Relaxed structures: Ba2TiSnO6

A uniaxial stress strained Ba2TiSnO6 along [110]. Positive strain is tensile. Indices refer to the conventional cell of the ordered crystal (P4mm). On the cubic axes of the simpler crystal in which Ti and Sn aren't told apart, [110] is of the type <100>. The atoms and the rest of the lattice relaxed, so that the only stress is the imposed one.

Ba2TiSnO6 (P4mm), relaxed in PBEsol (VASP):
{"group": "P4mm", "cell": {"a": 5.717, "c": 4.135}, "sites": [["Ba", "2c", 0, 0.5, 0.0019], ["O", "1a", 0, 0, 0.9703], ["O", "1b", 0.5, 0.5, 0.9923], ["O", "4d", 0.2431, 0.2431, 0.488], ["Sn", "1b", 0.5, 0.5, 0.4937], ["Ti", "1a", 0, 0, 0.5303]]}

Ba2TiSnO6 (P4mm), -1.5% uniaxial strain along [110], relaxed in PBEsol (VASP):
{"group": "Cmm2", "cell": {"a": 7.964, "b": 8.117, "c": 4.156}, "sites": [["Ba", "4c", 0.25, 0.25, 0.0025], ["O", "2a", 0, 0, 0.9921], ["O", "2b", 0, 0.5, 0.9693], ["O", "4d", 0.2428, 0.5, 0.4855], ["O", "4e", 0, 0.2567, 0.4895], ["Sn", "2a", 0, 0, 0.4939], ["Ti", "2b", 0, 0.5, 0.5318]]}

Ba2TiSnO6 (P4mm), +1.5% uniaxial strain along [110], relaxed in PBEsol (VASP):
{"group": "Cmm2", "cell": {"a": 8.055, "b": 8.206, "c": 4.116}, "sites": [["Ba", "4c", 0.25, 0.25, 0.0015], ["O", "2a", 0, 0, 0.9923], ["O", "2b", 0, 0.5, 0.9711], ["O", "4d", 0.2429, 0.5, 0.4867], ["O", "4e", 0, 0.2567, 0.4898], ["Sn", "2a", 0, 0, 0.4935], ["Ti", "2b", 0, 0.5, 0.5291]]}

Ba2TiSnO6 (P4mm), +3% uniaxial strain along [110], relaxed in PBEsol (VASP):
{"group": "Cmm2", "cell": {"a": 8.026, "b": 8.328, "c": 4.099}, "sites": [["Ba", "4c", 0.25, 0.25, 0.9987], ["O", "2a", 0, 0, 0.0282], ["O", "2b", 0, 0.5, 0.0076], ["O", "4d", 0.2427, 0, 0.5144], ["O", "4e", 0, 0.2436, 0.5088], ["Sn", "2b", 0, 0.5, 0.5065], ["Ti", "2a", 0, 0, 0.4718]]}

Ba2TiSnO6 (P4mm), +3% uniaxial strain along [110], other dimensions held, relaxed in PBEsol (VASP):
{"group": "Cmm2", "cell": {"a": 8.085, "b": 8.328, "c": 4.135}, "sites": [["Ba", "4c", 0.25, 0.25, 0.9975], ["O", "2a", 0, 0, 0.0317], ["O", "2b", 0, 0.5, 0.0076], ["O", "4d", 0.2427, 0, 0.5144], ["O", "4e", 0, 0.2435, 0.5096], ["Sn", "2b", 0, 0.5, 0.5062], ["Ti", "2a", 0, 0, 0.4694]]}
